Relaxed structures from a DFT study of Li on C's site in SiC (F-43m)

They can include metastable forms and reference structures, such as a clean host or a free molecule. Learned potentials proposed many of the starting structures, and made any amorphous part.

A periodic cell (C35LiSi36, charge -1), relaxed in r2SCAN:
72
Lattice="0 -4.3567 8.7134 8.7134 0 4.3567 -4.3567 8.7134 0" pbc="T T T"
Si 0.305 0.324 0.317
C -1.188 3.33 1.054
Li 1.939 1.93 1.928
Si 2.117 -0.243 2.123
Si -0.248 2.104 2.094
Si -2.22 4.379 2.17
Si 0.035 6.499 2.179
C 3.225 1.037 3.218
C 1.055 3.211 3.2
C 1.062 -1.191 3.333
C -1.188 1.06 3.319
C -1.092 5.428 3.262
C 3.257 5.442 3.26
C 1.105 7.616 3.266
Si -0.028 -0.025 4.341
Si 4.343 -0.02 4.328
Si 2.152 2.149 4.345
Si 6.515 2.176 4.326
Si -0.005 4.321 4.32
Si 4.338 4.35 4.342
Si -2.185 6.489 4.385
Si 2.231 6.575 4.366
C 3.268 -1.104 5.43
C 1.071 1.081 5.409
C 5.428 1.08 5.427
C -1.095 3.244 5.424
C 3.251 3.243 5.419
C 1.122 5.435 5.398
C 5.407 5.449 5.438
C -3.273 5.409 5.464
C 3.309 7.676 5.474
Si -0.029 -2.186 6.523
Si 2.172 0.011 6.492
Si 6.515 -0.022 6.529
Si -0.016 2.157 6.516
Si 4.35 2.166 6.52
Si -2.178 4.319 6.536
Si 2.168 4.338 6.515
Si 0.024 6.512 6.494
Si 4.322 6.528 6.538
C 1.063 -1.035 7.524
C -1.021 5.404 7.535
C 5.421 -1.112 7.614
C -1.107 1.064 7.596
C 3.258 1.079 7.606
C 1.086 3.239 7.605
C 5.423 3.263 7.619
C 3.243 5.414 7.618
C -3.245 3.311 7.685
Si 2.111 -2.253 8.468
Si 6.517 -2.199 8.697
Si -0.017 -0.013 8.686
Si 4.323 -0.029 8.699
Si -2.184 2.162 8.698
Si 2.181 2.168 8.71
Si 6.49 2.163 8.731
Si 0.003 4.325 8.702
Si 4.342 4.345 8.72
C 5.454 -3.3 9.799
C 3.22 -1.154 9.756
C 7.592 -1.107 9.778
C 1.097 1.059 9.78
C 5.393 1.087 9.827
C -1.023 3.164 9.783
C 3.264 3.26 9.815
Si 4.361 -2.218 10.856
Si 2.169 0.001 10.861
Si 6.506 -0.016 10.871
Si 4.361 2.217 10.944
Si 2.224 4.365 10.934
C 7.661 -3.239 12.021
C 5.402 -1.105 11.953

A periodic cell (C35LiSi36, charge +1), relaxed in r2SCAN:
72
Lattice="0 -4.3567 8.7134 8.7134 0 4.3567 -4.3567 8.7134 0" pbc="T T T"
C -1.169 3.301 1.053
Si -0.245 2.047 2.055
Li 2.1 2.065 2.07
Si 2.322 -0.149 2.18
Si -2.223 4.364 2.166
Si 0.02 6.49 2.17
C 1.078 -1.089 3.225
C 1.051 3.19 3.199
C -1.103 5.425 3.247
C -1.171 1.051 3.307
C 3.283 1.074 3.26
C 3.253 5.439 3.261
C 1.083 7.604 3.255
Si -0.021 -0.009 4.34
Si 6.496 2.185 4.332
Si -0.03 4.309 4.319
Si 4.338 4.348 4.341
Si -2.185 6.512 4.344
Si 2.168 6.516 4.344
Si 4.363 -0.026 4.354
Si 2.157 2.153 4.396
Si 8.589 0.109 4.475
C 3.259 -1.11 5.426
C 1.071 1.059 5.443
C 5.433 1.077 5.436
C -1.11 3.246 5.437
C 3.259 3.249 5.429
C -3.282 5.434 5.432
C 1.095 5.409 5.4
C 5.413 5.446 5.428
C 3.217 7.598 5.466
Si -0.022 -2.198 6.518
Si 2.176 -0.025 6.526
Si 6.49 -0.029 6.547
Si -0.015 2.163 6.527
Si 4.346 2.163 6.527
Si -2.198 4.341 6.525
Si 2.175 4.34 6.516
Si 0.016 6.507 6.488
Si 4.33 6.523 6.516
C -1.038 5.396 7.549
C 1.077 -1.136 7.625
C 5.413 -1.118 7.62
C -1.1 1.077 7.611
C 3.257 1.065 7.613
C 1.095 3.244 7.601
C 5.424 3.257 7.616
C 3.254 5.433 7.609
C -3.3 3.338 7.698
Si 2.322 -2.182 8.57
Si 6.53 -2.193 8.696
Si -0.018 -0.021 8.706
Si 4.352 0.001 8.705
Si -2.198 2.168 8.701
Si 2.18 2.164 8.697
Si 6.497 2.171 8.725
Si 0.019 4.325 8.684
Si 4.339 4.346 8.7
C 5.447 -3.293 9.781
C 3.281 -1.099 9.795
C 7.613 -1.102 9.786
C 1.09 1.064 9.778
C 5.415 1.096 9.828
C -1.032 3.192 9.762
C 3.257 3.257 9.795
Si 4.424 -2.191 10.874
Si 2.166 0.029 10.876
Si 6.528 0 10.878
Si 4.337 2.203 10.916
Si 2.173 4.336 10.878
C 7.582 -3.252 11.958
C 5.428 -1.085 11.961

A periodic cell (C35LiSi36, charge +1, atomic moments summing to 0.9 μB), relaxed in r2SCAN:
72
Lattice="0 -4.3567 8.7134 8.7134 0 4.3567 -4.3567 8.7134 0" pbc="T T T"
Si 0.007 0.092 0.04
C -1.147 3.287 1.054
Li 2.059 2.014 2.033
Si 2.235 -0.195 2.249
Si -0.203 2.149 2.166
Si -2.213 4.36 2.174
Si 0.014 6.502 2.178
C 1.07 3.214 3.211
C 1.06 -1.16 3.301
C -1.157 1.05 3.298
C 3.269 1.064 3.263
C -1.095 5.421 3.254
C 3.26 5.439 3.261
C 1.092 7.612 3.257
Si 6.504 2.174 4.336
Si -0.015 4.325 4.33
Si 4.34 4.344 4.346
Si 2.191 6.54 4.345
Si -0.021 -0.021 4.35
Si 4.359 -0.026 4.352
Si 2.166 2.157 4.39
Si -2.181 6.489 4.372
C 3.261 -1.109 5.43
C 1.067 1.076 5.427
C 5.436 1.077 5.436
C -1.1 3.243 5.427
C 3.258 3.251 5.434
C -3.28 5.415 5.449
C 1.108 5.428 5.402
C 5.419 5.437 5.434
C 3.284 7.65 5.452
Si -0.025 -2.186 6.502
Si 2.176 0.003 6.501
Si 6.504 -0.022 6.531
Si -0.016 2.164 6.526
Si 4.348 2.163 6.528
Si -2.185 4.329 6.519
Si 2.168 4.341 6.52
Si 0.013 6.516 6.497
Si 4.335 6.514 6.528
C 1.054 -1.068 7.558
C 5.422 -1.113 7.612
C -1.11 1.077 7.606
C 3.255 1.072 7.611
C 1.081 3.249 7.606
C 5.428 3.254 7.615
C -1.053 5.403 7.56
C 3.249 5.426 7.61
C -3.271 3.301 7.666
Si 2.203 -2.169 8.503
Si 6.523 -2.194 8.691
Si -0.018 -0.005 8.692
Si 4.336 -0.018 8.695
Si -2.192 2.157 8.707
Si 2.175 2.169 8.697
Si 6.496 2.167 8.723
Si 0 4.331 8.699
Si 4.342 4.343 8.704
C 5.448 -3.294 9.786
C 3.241 -1.132 9.778
C 7.596 -1.103 9.783
C 1.085 1.072 9.779
C 5.406 1.082 9.818
C -1.062 3.204 9.78
C 3.259 3.256 9.797
Si 4.402 -2.204 10.871
Si 2.169 0.029 10.866
Si 6.517 -0.009 10.877
Si 4.343 2.19 10.904
Si 2.183 4.341 10.886
C 7.614 -3.252 11.972
C 5.423 -1.097 11.964

A periodic cell (C35LiSi36, charge +3), relaxed in r2SCAN:
72
Lattice="0 -4.3567 8.7134 8.7134 0 4.3567 -4.3567 8.7134 0" pbc="T T T"
C -1.118 3.276 1.061
Li 2.076 2.078 2.084
Si -2.214 4.37 2.184
Si 0.013 6.514 2.18
Si 2.284 -0.208 2.285
Si -0.209 2.287 2.287
C 1.057 -1.122 3.275
C -1.123 1.062 3.274
C 3.252 1.081 3.25
C 1.086 3.253 3.251
C -1.095 5.438 3.257
C 3.269 5.445 3.267
C 1.087 7.62 3.259
Si 6.51 2.169 4.348
Si 2.171 6.528 4.343
Si -0.013 -0.01 4.365
Si 4.364 -0.021 4.36
Si 2.171 2.17 4.425
Si 4.349 4.346 4.35
Si -0.021 4.359 4.36
Si -2.178 6.504 4.372
C 3.259 -1.097 5.436
C 1.067 1.08 5.445
C 5.431 1.086 5.437
C -1.095 3.255 5.437
C 3.267 3.263 5.444
C -3.278 5.432 5.441
C 1.101 5.436 5.425
C 5.432 5.44 5.432
C 3.272 7.633 5.456
Si -0.014 -2.187 6.505
Si 2.183 0.013 6.512
Si 6.504 -0.01 6.525
Si -0.012 2.175 6.539
Si 4.35 2.174 6.535
Si -2.186 4.343 6.511
Si 2.176 4.35 6.532
Si 0.02 6.537 6.503
Si 4.34 6.506 6.527
C 1.059 -1.084 7.595
C 5.435 -1.102 7.618
C -1.098 1.079 7.615
C 3.257 1.08 7.618
C -3.256 3.273 7.63
C 1.084 3.262 7.612
C 5.436 3.26 7.619
C -1.076 5.418 7.595
C 3.259 5.436 7.614
Si 2.288 -2.07 8.504
Si 6.539 -2.185 8.697
Si -0.009 0.01 8.703
Si 4.358 0.006 8.69
Si -2.186 2.149 8.701
Si 2.177 2.183 8.698
Si 6.499 2.184 8.731
Si 0.02 4.347 8.704
Si 4.344 4.35 8.703
C 5.46 -3.281 9.79
C 3.253 -1.108 9.801
C 7.612 -1.097 9.792
C 1.081 1.091 9.782
C 5.428 1.078 9.814
C -1.08 3.24 9.77
C 3.265 3.26 9.797
Si 4.428 -2.191 10.88
Si 6.533 -0.007 10.886
Si 2.171 0.066 10.88
Si 4.344 2.173 10.879
Si 2.182 4.338 10.88
C 7.629 -3.256 11.987
C 5.443 -1.092 11.976
Si 4.286 4.285 12.997

A periodic cell (C35LiSi36, atomic moments summing to 0.5 μB), relaxed in r2SCAN:
72
Lattice="0 -4.3567 8.7134 8.7134 0 4.3567 -4.3567 8.7134 0" pbc="T T T"
Si -0.001 0.208 0.177
C -1.166 3.308 1.051
Si -0.245 2.029 2.047
Li 2.058 2.016 2.02
Si 2.234 -0.179 2.197
Si -2.214 4.366 2.167
Si 0.023 6.496 2.175
C 1.057 3.186 3.185
C 1.07 -1.151 3.291
C -1.175 1.048 3.319
C 3.273 1.06 3.256
C -1.095 5.422 3.255
C 3.255 5.438 3.258
C 1.096 7.609 3.259
Si -0.023 -0.018 4.345
Si 4.361 -0.023 4.346
Si 6.505 2.183 4.332
Si -0.017 4.306 4.313
Si 4.338 4.349 4.343
Si 2.159 2.151 4.373
Si -2.184 6.495 4.368
Si 2.197 6.536 4.351
C 3.265 -1.107 5.426
C 1.073 1.075 5.426
C 5.437 1.077 5.436
C -1.104 3.246 5.431
C 3.256 3.247 5.426
C 1.11 5.417 5.394
C 5.413 5.444 5.435
C -3.278 5.419 5.451
C 3.265 7.631 5.463
Si -0.022 -2.185 6.516
Si 2.174 -0.005 6.506
Si 6.505 -0.027 6.541
Si -0.015 2.163 6.522
Si 4.35 2.164 6.525
Si -2.19 4.333 6.535
Si 2.172 4.339 6.516
Si 0.018 6.508 6.49
Si 4.331 6.522 6.53
C -1.032 5.404 7.541
C 1.068 -1.073 7.564
C 5.419 -1.117 7.614
C -1.107 1.08 7.607
C 3.259 1.072 7.609
C 1.088 3.245 7.605
C 5.427 3.259 7.617
C 3.25 5.425 7.614
C -3.287 3.333 7.701
Si 2.213 -2.208 8.527
Si 6.524 -2.195 8.696
Si -0.018 -0.014 8.693
Si 4.338 -0.016 8.701
Si -2.196 2.172 8.706
Si 2.18 2.166 8.701
Si 6.498 2.167 8.728
Si 0.002 4.329 8.694
Si 4.342 4.345 8.709
C 5.448 -3.295 9.787
C 3.259 -1.122 9.772
C 7.6 -1.103 9.785
C 1.092 1.064 9.778
C 5.405 1.095 9.828
C -1.038 3.189 9.781
C 3.259 3.258 9.801
Si 4.399 -2.2 10.866
Si 2.168 0.014 10.863
Si 6.517 -0.003 10.877
Si 4.345 2.209 10.926
Si 2.19 4.348 10.895
C 7.609 -3.244 11.973
C 5.417 -1.093 11.959

A periodic cell (C35LiSi36, charge +2, atomic moments summing to 0.4 μB), relaxed in r2SCAN:
72
Lattice="0 -4.3567 8.7134 8.7134 0 4.3567 -4.3567 8.7134 0" pbc="T T T"
C -1.145 3.279 1.065
Li 2.057 2.056 2.04
Si 2.281 -0.2 2.241
Si -0.22 2.189 2.224
Si -2.22 4.36 2.173
Si 0.01 6.496 2.172
C 3.245 1.071 3.237
C 1.066 3.232 3.234
C 1.061 -1.116 3.255
C -1.167 1.055 3.306
C -1.104 5.428 3.252
C 3.257 5.436 3.26
C 1.081 7.609 3.252
Si 6.508 2.17 4.344
Si -0.025 4.338 4.343
Si 4.34 4.339 4.343
Si 2.171 6.521 4.338
Si 4.293 8.691 4.344
Si -0.025 -0.012 4.354
Si 4.359 -0.027 4.351
Si 2.155 2.162 4.402
Si -2.184 6.502 4.362
C 3.258 -1.104 5.426
C 1.067 1.069 5.438
C 5.426 1.077 5.431
C -1.105 3.247 5.434
C 3.256 3.25 5.433
C -3.282 5.428 5.436
C 1.102 5.425 5.407
C 5.418 5.437 5.429
C 3.253 7.622 5.454
Si -0.015 -2.193 6.512
Si 2.176 -0.006 6.513
Si 6.5 -0.017 6.533
Si -0.019 2.163 6.529
Si 4.344 2.166 6.527
Si -2.187 4.338 6.514
Si 2.17 4.342 6.521
Si 0.023 6.522 6.489
Si 4.33 6.508 6.52
C 1.07 -1.106 7.598
C 5.426 -1.109 7.613
C -1.101 1.067 7.612
C 3.256 1.071 7.611
C 1.084 3.247 7.605
C -3.272 3.283 7.645
C 5.424 3.256 7.617
C -1.044 5.406 7.552
C 3.252 5.43 7.609
Si 2.3 -2.137 8.514
Si 6.531 -2.192 8.693
Si -0.015 -0.018 8.702
Si 4.353 -0.001 8.694
Si -2.194 2.144 8.696
Si 2.173 2.168 8.694
Si 6.488 2.173 8.732
Si 0.013 4.335 8.688
Si 4.337 4.343 8.702
C 5.451 -3.291 9.784
C 3.261 -1.108 9.788
C 7.61 -1.107 9.789
C 1.079 1.072 9.777
C 5.415 1.079 9.821
C -1.072 3.217 9.765
C 3.257 3.253 9.795
Si 4.415 -2.195 10.868
Si 2.164 0.041 10.873
Si 6.525 -0.014 10.879
Si 4.335 2.174 10.889
Si 2.176 4.334 10.879
C 7.619 -3.262 11.982
C 5.433 -1.103 11.968

A periodic cell (C71LiSi72, charge -1), relaxed in r2SCAN:
144
Lattice="-8.7134 -6.535 6.535 -8.7134 -6.535 -6.535 8.7134 -6.535 6.535" pbc="T T T"
C -9.739 -7.563 -5.396
Si -6.585 -6.768 -4.41
Si -8.724 -8.714 -4.342
C -5.483 -5.474 -3.303
C -7.637 -7.707 -3.191
Si -8.715 -10.894 -2.17
Si -10.892 -8.715 -2.176
Si -8.723 -6.546 -2.171
Si -4.372 -6.539 -2.193
Si -6.53 -8.744 -2.143
C -9.805 -11.981 -1.084
C -11.977 -9.803 -1.086
C -7.622 -9.826 -1.063
C -3.282 -9.793 -1.095
C -9.806 -7.633 -1.077
C -5.448 -7.622 -1.084
C -3.274 -5.436 -1.1
Si -8.716 -13.07 0.001
Si -4.342 -13.067 0.003
Si -10.888 -10.888 0.005
Si -6.53 -10.903 0.01
Si -2.179 -10.878 -0.014
Si -8.71 -8.718 0.01
Si -4.357 -8.707 0.001
Si -6.534 -6.533 0.006
Si -2.185 -6.526 -0.008
Si -4.346 -4.34 -0.001
Si -2.112 -2.115 0.028
Si 0.349 -12.723 0.342
C -9.806 -14.154 1.089
C -11.975 -11.986 1.086
C -7.625 -11.978 1.093
C -3.261 -11.977 1.094
C -9.802 -9.798 1.103
C -5.442 -9.806 1.089
C -1.173 -9.723 1.073
C -7.618 -7.626 1.094
C -3.288 -7.597 1.085
C 1.081 -7.618 1.084
C -5.447 -5.428 1.086
C -1.082 -5.441 1.077
C 1.096 -3.264 1.098
C -3.244 -3.245 1.082
Li 1.942 -11.125 1.947
Si -0.235 -10.941 2.124
Si -8.716 -15.242 2.174
Si -10.888 -13.067 2.184
Si -6.531 -13.062 2.167
Si -2.178 -13.083 2.192
Si -13.054 -10.906 2.167
Si -8.707 -10.878 2.194
Si -4.35 -10.892 2.179
Si -10.882 -8.703 2.199
Si -6.527 -8.716 2.182
Si -2.212 -8.677 2.18
Si 2.16 -8.698 2.164
Si -8.702 -6.536 2.193
Si -4.363 -6.521 2.172
Si -0.005 -6.529 2.176
Si -2.167 -4.351 2.166
Si 2.177 -4.355 2.186
C -7.623 -14.135 3.243
C 1.057 -9.839 3.232
C -3.246 -5.442 3.241
C -11.977 -14.158 3.269
C -3.281 -14.166 3.277
C -9.802 -11.969 3.273
C -5.442 -11.983 3.265
C -1.171 -11.995 3.344
C -11.984 -9.803 3.269
C -7.618 -9.785 3.287
C -3.273 -9.797 3.274
C -9.785 -7.613 3.293
C -5.436 -7.626 3.253
C -1.093 -7.618 3.267
C 3.264 -7.633 3.269
C 1.086 -5.448 3.273
C -1.094 -3.281 3.278
C 3.274 -3.279 3.277
Si -6.532 -15.213 4.325
Si -0.013 -8.731 4.341
Si -4.322 -4.352 4.326
Si -8.726 -17.413 4.356
Si -10.893 -15.248 4.355
Si -8.71 -13.062 4.353
Si -4.357 -13.071 4.363
Si -10.881 -10.872 4.369
Si -6.528 -10.89 4.355
Si -2.211 -10.891 4.392
Si 2.161 -10.906 4.373
Si -8.676 -8.655 4.418
Si -4.362 -8.715 4.357
Si 4.37 -8.706 4.365
Si -6.521 -6.547 4.357
Si -2.178 -6.531 4.355
Si 2.176 -6.538 4.36
Si 4.363 -4.364 4.36
C -7.639 -16.261 5.364
C -5.448 -14.156 5.449
C -9.807 -14.148 5.438
C -7.619 -11.978 5.445
C -5.437 -9.819 5.444
C 3.264 -9.8 5.437
C -3.26 -7.63 5.441
C 1.081 -7.632 5.438
C -5.368 -5.459 5.366
C 3.27 -5.454 5.448
C -9.743 -18.466 5.505
C -3.287 -11.988 5.473
C 1.081 -11.987 5.453
C -9.784 -9.778 5.459
C -1.093 -9.804 5.452
C -7.572 -7.567 5.505
C 5.47 -7.614 5.457
Si -6.594 -17.484 6.3
Si -4.374 -15.267 6.532
Si -8.724 -15.24 6.524
Si -6.534 -13.066 6.537
Si -2.185 -13.08 6.544
Si -8.701 -10.879 6.536
Si -4.362 -10.899 6.55
Si -0.007 -10.896 6.541
Si -6.521 -8.716 6.524
Si -2.178 -8.717 6.54
Si 2.175 -8.712 6.533
Si -4.35 -6.546 6.527
C -5.488 -16.378 7.597
C -3.276 -14.174 7.635
C -5.448 -11.985 7.642
C -1.083 -11.996 7.63
C -3.246 -9.83 7.628
C 1.085 -9.8 7.623
C -5.367 -7.709 7.611
C 3.271 -7.623 7.616
Si -4.346 -13.072 8.73
Si -2.167 -10.906 8.718
Si 2.176 -10.885 8.717
Si -4.322 -8.747 8.72
Si 4.363 -8.711 8.707
C -3.244 -11.99 9.825
C 1.097 -11.974 9.808
C -1.094 -9.794 9.788
C 3.275 -9.794 9.793
Si -2.114 -13.043 10.954

A periodic cell (C71LiSi72, charge +1, atomic moments summing to 0.9 μB), relaxed in r2SCAN:
144
Lattice="-8.7134 -6.535 6.535 -8.7134 -6.535 -6.535 8.7134 -6.535 6.535" pbc="T T T"
C -9.769 -7.581 -5.425
Si -6.464 -6.72 -4.286
C -5.436 -5.454 -3.26
C -7.637 -7.676 -3.222
Si -10.893 -8.713 -2.179
Si -6.528 -8.743 -2.151
Si -8.721 -6.544 -2.167
Si -4.342 -6.546 -2.167
C -11.981 -9.804 -1.09
C -7.627 -9.818 -1.077
C -3.281 -9.797 -1.098
C -9.807 -7.629 -1.085
C -5.448 -7.623 -1.087
C -3.263 -5.436 -1.09
Si -4.36 -13.068 0
Si -10.883 -10.89 -0.006
Si -6.538 -10.899 0.004
Si -2.204 -10.877 -0.011
Si -8.714 -8.718 0.003
Si -4.362 -8.712 0.001
Si -6.537 -6.538 0.005
Si -2.179 -6.53 -0.003
Si -4.349 -4.35 0.005
Si -2.157 -2.154 0.005
Si 0.033 -12.958 0.058
C -11.968 -11.988 1.082
C -7.627 -11.981 1.089
C -3.269 -11.979 1.089
C -9.805 -9.801 1.094
C -5.448 -9.805 1.087
C -1.143 -9.763 1.068
C -7.626 -7.625 1.089
C -3.28 -7.612 1.083
C 1.083 -7.618 1.08
C -5.448 -5.439 1.085
C -1.086 -5.442 1.082
C -3.254 -3.253 1.086
C 1.089 -3.263 1.09
Li 2.053 -11.049 2.04
Si -10.881 -13.074 2.18
Si -6.536 -13.064 2.171
Si -2.2 -13.076 2.189
Si -13.013 -10.901 2.173
Si -8.711 -10.884 2.183
Si -4.363 -10.891 2.177
Si -0.202 -10.901 2.18
Si -10.885 -8.707 2.183
Si -6.536 -8.715 2.174
Si -2.207 -8.69 2.182
Si 2.169 -8.669 2.166
Si -8.71 -6.535 2.178
Si -4.363 -6.53 2.172
Si -0.006 -6.529 2.174
Si -2.172 -4.354 2.17
Si 2.174 -4.357 2.18
Si -0.002 -2.186 2.185
C 1.073 -9.839 3.232
C -3.256 -5.447 3.248
C -11.976 -14.16 3.266
C -3.278 -14.166 3.269
C -7.627 -14.147 3.253
C -9.803 -11.972 3.269
C -5.448 -11.981 3.266
C -1.148 -12.002 3.314
C -11.98 -9.796 3.269
C -7.625 -9.786 3.28
C -3.275 -9.801 3.269
C -9.797 -7.615 3.278
C -5.448 -7.628 3.259
C -1.09 -7.626 3.261
C 3.265 -7.625 3.27
C 1.085 -5.447 3.265
C -1.094 -3.268 3.266
C 3.269 -3.275 3.268
Si -6.531 -15.224 4.328
Si -0.015 -8.723 4.349
Si -6.527 -6.539 4.342
Si -4.329 -4.35 4.326
Si -10.892 -15.249 4.355
Si -8.713 -13.064 4.351
Si -4.362 -13.069 4.357
Si -10.883 -10.881 4.361
Si -6.536 -10.888 4.352
Si -2.21 -10.887 4.382
Si 2.173 -10.901 4.407
Si -8.705 -8.685 4.38
Si -4.363 -8.712 4.355
Si 4.358 -8.71 4.36
Si -2.176 -6.533 4.351
Si 2.171 -6.533 4.358
Si -0.002 -4.358 4.355
Si 4.352 -4.362 4.355
C -7.643 -16.296 5.392
C -9.805 -14.154 5.44
C -5.451 -14.159 5.445
C -7.625 -11.976 5.441
C -5.45 -9.803 5.442
C -1.092 -9.807 5.445
C 3.268 -9.798 5.448
C -3.263 -7.628 5.439
C 1.086 -7.636 5.435
C 5.452 -7.619 5.45
C -5.396 -5.465 5.389
C 3.265 -5.451 5.445
C -1.089 -5.447 5.442
C -9.796 -18.483 5.457
C -3.285 -11.985 5.459
C 1.08 -11.986 5.452
C -9.794 -9.785 5.452
C -7.607 -7.57 5.494
Si -6.506 -17.41 6.333
Si -8.722 -15.237 6.525
Si -4.359 -15.249 6.523
Si -6.538 -13.062 6.528
Si -2.185 -13.075 6.538
Si -8.709 -10.887 6.533
Si -4.367 -10.893 6.539
Si -0.008 -10.894 6.542
Si -6.53 -8.719 6.536
Si -2.177 -8.714 6.535
Si 2.173 -8.711 6.538
Si -4.342 -6.543 6.528
Si -0.001 -6.536 6.531
C -5.465 -16.362 7.61
C -3.276 -14.167 7.629
C -5.452 -11.981 7.628
C -1.092 -11.989 7.626
C -3.257 -9.817 7.619
C 1.086 -9.804 7.623
C -5.399 -7.673 7.611
C -1.088 -7.624 7.62
C 3.266 -7.623 7.62
Si -4.358 -13.067 8.714
Si -2.178 -10.898 8.71
Si 2.177 -10.89 8.71
Si -4.33 -8.741 8.72
Si -0.001 -8.71 8.707
Si 4.355 -8.713 8.708
C -3.264 -11.984 9.807
C 1.089 -11.979 9.803
C -1.097 -9.798 9.79
C 3.269 -9.801 9.794
Si -2.17 -13.064 10.902
Si -0.01 -10.879 10.87

A periodic cell (C71LiSi72, charge +3), relaxed in r2SCAN:
144
Lattice="-8.7134 -6.535 6.535 -8.7134 -6.535 -6.535 8.7134 -6.535 6.535" pbc="T T T"
C -9.794 -7.615 -5.429
Si -6.418 -6.736 -4.239
C -7.644 -7.646 -3.252
C -5.452 -5.446 -3.273
Si -10.889 -8.711 -2.182
Si -4.336 -6.558 -2.156
Si -8.717 -6.538 -2.156
Si -6.524 -8.745 -2.149
C -5.448 -11.981 -1.087
C -11.978 -9.804 -1.09
C -7.63 -9.809 -1.083
C -3.271 -9.802 -1.091
C -9.804 -7.625 -1.089
C -5.449 -7.626 -1.088
C -3.27 -5.441 -1.092
Si -8.713 -13.068 0.002
Si -10.875 -10.89 -0.007
Si -6.536 -10.896 0.005
Si -2.206 -10.893 -0.004
Si -8.713 -8.714 0.004
Si -4.36 -8.72 0.005
Si -0.004 -8.692 -0.003
Si -6.533 -6.543 0.016
Si -2.179 -6.534 0
Si -4.352 -4.357 0.008
Si -2.188 -2.189 -0.013
C -5.448 -14.157 1.089
C -11.965 -11.989 1.082
C -7.626 -11.981 1.089
C -3.272 -11.981 1.09
C -9.801 -9.803 1.09
C -5.448 -9.804 1.09
C -1.112 -9.788 1.07
C -7.625 -7.627 1.092
C -3.274 -7.619 1.084
C 1.08 -7.609 1.082
C -5.445 -5.443 1.09
C -1.094 -5.444 1.085
C -3.264 -3.262 1.092
C 1.089 -3.271 1.09
Li 2.089 -10.981 2.09
Si -10.875 -13.077 2.181
Si -6.537 -13.065 2.175
Si -2.206 -13.074 2.177
Si -12.987 -10.896 2.174
Si -8.711 -10.892 2.179
Si -4.367 -10.891 2.179
Si -10.882 -8.712 2.175
Si -6.535 -8.716 2.177
Si -2.21 -8.686 2.192
Si 2.173 -8.63 2.174
Si -8.713 -6.537 2.173
Si -4.361 -6.533 2.177
Si -0.009 -6.52 2.18
Si -2.176 -4.356 2.175
Si 2.178 -4.363 2.18
Si -0.005 -2.205 2.178
Si -0.201 -10.776 2.295
C -11.979 -14.16 3.266
C -7.63 -14.153 3.261
C -3.271 -14.161 3.268
C -9.801 -11.981 3.268
C -5.449 -11.98 3.267
C -1.112 -12 3.283
C -11.973 -9.799 3.272
C -7.621 -9.8 3.27
C -3.272 -9.802 3.269
C 1.089 -9.809 3.262
C -9.799 -7.622 3.27
C -5.445 -7.626 3.266
C -1.091 -7.623 3.265
C 3.272 -7.617 3.273
C -3.263 -5.45 3.262
C 1.088 -5.446 3.267
C -1.092 -3.269 3.268
C 3.267 -3.271 3.27
Si -6.524 -15.219 4.325
Si -8.721 -8.725 4.346
Si -6.535 -6.54 4.33
Si -4.329 -4.341 4.325
Si -10.889 -15.253 4.359
Si -8.713 -13.067 4.357
Si -4.361 -13.066 4.351
Si -10.882 -10.896 4.359
Si -6.536 -10.894 4.355
Si -2.21 -10.878 4.385
Si 2.174 -10.896 4.441
Si -4.362 -8.711 4.359
Si -0.022 -8.691 4.38
Si 4.358 -8.713 4.357
Si -2.178 -6.531 4.36
Si 2.175 -6.526 4.362
Si 0 -4.359 4.356
Si 4.355 -4.363 4.362
C -7.644 -16.323 5.424
C -9.805 -14.16 5.445
C -5.449 -14.158 5.445
C -7.625 -11.979 5.443
C -9.799 -9.8 5.448
C -5.446 -9.805 5.444
C -1.09 -9.805 5.447
C -3.267 -7.625 5.446
C 1.092 -7.627 5.444
C 5.445 -7.623 5.447
C -5.431 -5.465 5.424
C -1.086 -5.447 5.444
C -9.794 -18.499 5.455
C -3.275 -11.987 5.451
C 1.081 -11.989 5.462
C 3.272 -9.797 5.453
C -7.607 -7.614 5.455
Si -6.419 -17.31 6.335
Si -4.335 -15.226 6.512
Si -6.534 -13.055 6.528
Si -2.179 -13.07 6.536
Si -8.713 -10.897 6.534
Si -4.361 -10.893 6.537
Si -6.536 -8.74 6.531
Si -2.177 -8.71 6.54
Si 2.175 -8.709 6.545
Si -8.796 -6.617 6.453
Si -4.335 -6.538 6.533
Si 4.348 -6.535 6.535
Si -0.008 -10.891 6.55
C -5.452 -16.344 7.624
C -3.27 -14.163 7.63
C -5.445 -11.981 7.627
C -1.093 -11.985 7.627
C -3.263 -9.809 7.62
C 1.088 -9.803 7.625
C -5.431 -7.646 7.606
C -1.086 -7.627 7.623
Si -4.352 -13.063 8.714
Si -2.176 -10.896 8.714
Si 2.178 -10.889 8.708
Si -4.329 -8.745 8.729
Si -0.001 -8.714 8.711
Si 4.355 -8.708 8.708
C -3.264 -11.979 9.808
C 1.089 -11.981 9.799
C -1.092 -9.803 9.8
C 3.268 -9.8 9.799
Si -2.188 -13.083 10.881
Si -0.005 -10.893 10.865
